Relaxed structures: SnO2

In SnO2, every Sn atom was replaced by C, Ti or Ge. Each began in the structure of SnO2, and the atoms and the lattice relaxed within its symmetry.

SnO2 (R32), relaxed in PBEsol (SIESTA):
{"group": "R32", "cell": {"a": 9.3, "c": 9.291}, "sites": [["O", "9d", 0, 0.3054, 0], ["O", "9e", 0, 0.793, 0.5], ["Sn", "9e", 0, 0.2188, 0.5]]}

CO2 (R32), unstable to distortion according to a learned potential, relaxed in PBEsol (SIESTA):
{"group": "R32", "cell": {"a": 6.587, "c": 6.618}, "sites": [["C", "9e", 0, 0.2148, 0.5], ["O", "9d", 0, 0.3091, 0], ["O", "9e", 0, 0.7935, 0.5]]}

TiO2 (R32), relaxed in PBE (VASP):
{"group": "R32", "cell": {"a": 8.995, "c": 9.023}, "sites": [["O", "9d", 0, 0.3394, 0], ["O", "9e", 0, 0.8125, 0.5], ["Ti", "9e", 0, 0.2158, 0.5]]}

TiO2 (R32), relaxed in PBEsol (SIESTA):
{"group": "R32", "cell": {"a": 8.837, "c": 8.966}, "sites": [["O", "9d", 0, 0.3353, 0], ["O", "9e", 0, 0.809, 0.5], ["Ti", "9e", 0, 0.217, 0.5]]}

GeO2 (R32), unstable to distortion according to a learned potential, relaxed in PBEsol (SIESTA):
{"group": "R32", "cell": {"a": 8.364, "c": 8.355}, "sites": [["Ge", "9e", 0, 0.2178, 0.5], ["O", "9d", 0, 0.3087, 0], ["O", "9e", 0, 0.7931, 0.5]]}

TiO2 (R32), held on the lattice of SnO2, relaxed in PBE (VASP):
{"group": "R32", "cell": {"a": 9.508, "c": 9.307}, "sites": [["O", "9d", 0, 0.361, 0], ["O", "9e", 0, 0.8291, 0.5], ["Ti", "9e", 0, 0.2116, 0.5]]}

TiO2 (R32), held on the lattice of SnO2, relaxed in PBEsol (SIESTA):
{"group": "R32", "cell": {"a": 9.301, "c": 9.29}, "sites": [["O", "9d", 0, 0.3577, 0], ["O", "9e", 0, 0.825, 0.5], ["Ti", "9e", 0, 0.2133, 0.5]]}
